FePtSi4 (R-3m)

FePtSi4 was built from FeNiSi4 (R-3m; itself made from CoSi2 by substitution) by replacing Ni by Pt.

Method
The DFT code relaxed the cell in PBE, with the DFT code's soft PAW datasets, plane waves to 420 eV, Gaussian smearing of 0.1 eV. A copy was also relaxed with the machine-learned potential PET-OMat-S and r2SCAN.

Computing times, on virtual CPUs of a shared Intel Xeon (Granite Rapids) server
Method | k-points | One run
PBE | 11×11×11 | 62 s on 1 CPU
r2SCAN | 11×11×11 | 94 s on 1 CPU
PET-OMat-S | n/a | under 1 s on 1 CPU
One run is the wall time to compute the 6-atom cell from scratch, at fixed geometry with those k-points, plus any analysis of its bands, orbitals and charges, which differs between methods.

The density of states is a broadened average over interpolated bands, and can be 20% or more from the value at the Fermi level itself. The properties listed below are for a state with no moment on Fe.

Structure
The crystal is trigonal (R-3m). Its primitive cell in extended XYZ format, in Å:
6
Lattice="1.9048 3.2993 0 -1.9048 3.2993 0 0 -2.1995 6.917" pbc="T T T"
Si 0 0 2.664
Si 0 2.2 1.198
Si 0 2.199 5.719
Si 0 4.399 4.253
Fe 0 2.2 3.458
Pt 0 0 0

Properties
Property | PBE | PET-OMat-S | r2SCAN
Formation energy (eV/atom) | −0.396 | −0.406 | −0.318
Volume per atom (Å³) | 14.49 | 14.48 | 14.14
Bulk modulus (GPa) | n/a | 153 | n/a
Density of states at E_F (states/eV per atom) | 0.41 | n/a | 0.35

It has no band gap in PBE.

Stability
At 0 K, PET-OMat-S finds no imaginary vibration in a supercell of 24 atoms.